Relaxed structures: AgAuB2O4

In AgAuB2O4, every B atom was replaced by Al or Ga. Each began in the structure of AgAuB2O4, and the atoms and the lattice relaxed within its symmetry.

AgAuB2O4 (C2), relaxed in r2SCAN+D3(BJ) (VASP):
{"group": "C2", "cell": {"a": 6.078, "b": 8.618, "c": 4.06, "beta": 109.77}, "sites": [["Ag", "2a", 0, 0.8615, 0], ["Au", "2b", 0, 0.0984, 0.5], ["B", "2a", 0, 0.5023, 0], ["B", "2b", 0, 0.5051, 0.5], ["O", "4c", 0.1271, 0.4196, 0.8134], ["O", "4c", 0.1381, 0.5967, 0.3188]]}

AgAuAl2O4 (C2), relaxed in rev-vdW-DF2 (VASP):
{"group": "C2", "cell": {"a": 6.645, "b": 8.452, "c": 5.173, "beta": 114.45}, "sites": [["Ag", "2a", 0, 0.9026, 0], ["Al", "2a", 0, 0.5012, 0], ["Al", "2b", 0, 0.4975, 0.5], ["Au", "2b", 0, 0.0937, 0.5], ["O", "4c", 0.1534, 0.4071, 0.8342], ["O", "4c", 0.1612, 0.5954, 0.3378]]}

AgAuAl2O4 (C2), relaxed in HSE06+D3 (VASP) (doubtful: it relaxed to a cell whose proportions differ from the given one's by over 8%):
{"group": "C2", "cell": {"a": 6.543, "b": 8.943, "c": 5.094, "beta": 114.12}, "sites": [["Ag", "2a", 0, 0.8949, 0], ["Al", "2a", 0, 0.5004, 0], ["Al", "2b", 0, 0.5008, 0.5], ["Au", "2b", 0, 0.0952, 0.5], ["O", "4c", 0.1499, 0.4105, 0.8291], ["O", "4c", 0.1594, 0.5938, 0.3337]]}

AgAuGa2O4 (C2), relaxed in rev-vdW-DF2 (VASP):
{"group": "C2", "cell": {"a": 6.919, "b": 7.18, "c": 5.546, "beta": 114.51}, "sites": [["Ag", "2a", 0, 0.9273, 0], ["Au", "2b", 0, 0.08, 0.5], ["Ga", "2a", 0, 0.5283, 0], ["Ga", "2b", 0, 0.4619, 0.5], ["O", "4c", 0.172, 0.4126, 0.8602], ["O", "4c", 0.1777, 0.5886, 0.3627]]}
